Relaxed structures: UGeO4

One point defect at a time was put into UGeO4: Ge vacancy; Ge-on-U antisite. The perfect cell has 24 atoms. In each cell the atoms and the lattice relaxed.

A neutral Ge vacancy in UGeO4 (I41/a), 24-atom cell, spin-polarized, relaxed in PBEsol (VASP):
23
Lattice="-2.5488 -2.548 5.3526 2.5488 2.548 5.3526 -5.114 5.1125 0" pbc="T T T"
O -1.349 1.669 0.904
O -3.93 3.386 0.87
U -5.11 2.56 2.746
O -1.69 1.265 3.58
O -3.502 3.442 3.653
O -4.297 1.217 4.491
O 0.876 1.376 4.454
O -0.884 3.728 4.454
O -5.923 3.904 4.491
U -2.606 2.513 5.341
U -7.614 2.607 5.341
Ge -0.102 5.042 5.362
Ge -5.02 5.174 5.362
O -3.741 4.282 6.223
O -1.208 0.888 6.257
O -1.634 -1.588 7.048
O -3.471 1.596 7.048
O 1.285 1.668 7.134
O -1.293 3.436 7.134
U -2.553 0.004 7.955
Ge -0.004 2.552 8.001
O -0.867 1.292 8.933
O -4.169 4.227 9.006

A neutral Ge vacancy in UGeO4 (I41/a), 24-atom cell, spin-polarized, relaxed in r2SCAN (VASP):
23
Lattice="-2.556 -2.5539 5.4321 2.556 2.5539 5.4321 -5.1322 5.1281 0" pbc="T T T"
O -3.958 3.401 0.812
O -1.342 1.714 0.904
U -5.127 2.569 2.797
O -1.697 1.249 3.641
O -3.465 3.394 3.624
O -4.348 1.237 4.602
O 0.887 1.388 4.564
O -0.897 3.73 4.564
O -5.906 3.901 4.602
U -2.649 2.53 5.415
U -7.606 2.608 5.415
Ge -0.105 5.039 5.444
Ge -5.038 5.207 5.444
O -3.74 4.292 6.244
O -1.224 0.85 6.336
O -1.686 -1.645 7.195
O -3.436 1.655 7.195
O 1.266 1.666 7.269
O -1.276 3.452 7.269
U -2.561 0.005 8.049
Ge -0.005 2.559 8.136
O -0.869 1.315 9.073
O -4.234 4.298 9.057

A neutral Ge-on-U antisite in UGeO4 (I41/a), 24-atom cell, spin-polarized, relaxed in PBEsol (VASP):
24
Lattice="-2.5119 -2.5361 5.4867 2.5119 2.5361 5.4867 -5.012 5.0606 0" pbc="T T T"
O -1.183 1.706 0.903
O -3.792 3.381 0.919
Ge -2.503 5.063 2.835
O -1.698 1.298 3.592
O -3.281 3.787 3.774
O 0.78 1.334 4.584
O -0.774 3.732 4.584
O -4.113 1.269 4.715
O -5.917 3.785 4.715
U -7.471 2.529 5.448
U -2.558 2.526 5.448
Ge -4.996 5.072 5.508
Ge -0.011 5.055 5.508
O -1.323 0.824 6.39
O -3.726 4.21 6.406
O 1.28 1.725 7.193
O -1.274 3.341 7.193
O -3.712 1.715 7.391
O -6.318 3.34 7.391
Ge -2.503 5.063 7.984
Ge 0.003 2.533 8.132
U -2.509 -0.003 8.216
O -0.808 1.233 9.078
O -4.237 3.804 9.26

A neutral Ge-on-U antisite in UGeO4 (I41/a), 24-atom cell, spin-polarized, relaxed in r2SCAN (VASP):
24
Lattice="-2.507 -2.5565 5.5763 2.507 2.5565 5.5763 -4.9988 5.0979 0" pbc="T T T"
O -1.149 1.709 0.89
O -3.788 3.345 0.924
U 0.004 2.553 2.814
Ge -2.496 5.102 2.913
O -1.707 1.297 3.597
O -3.226 3.801 3.845
O 0.765 1.351 4.683
O -0.757 3.755 4.683
O -4.135 1.268 4.85
O -5.871 3.822 4.85
Ge 0.001 0.056 5.615
U -7.396 2.548 5.553
U -2.609 2.542 5.553
Ge 0.007 5.05 5.615
O -1.35 0.84 6.466
O -3.71 4.302 6.501
O 1.283 1.749 7.301
O -1.275 3.357 7.301
O -3.707 1.774 7.526
O -6.298 3.316 7.526
Ge -2.496 5.102 7.997
Ge 0.004 2.553 8.234
O -0.792 1.252 9.173
O -4.272 3.845 9.422
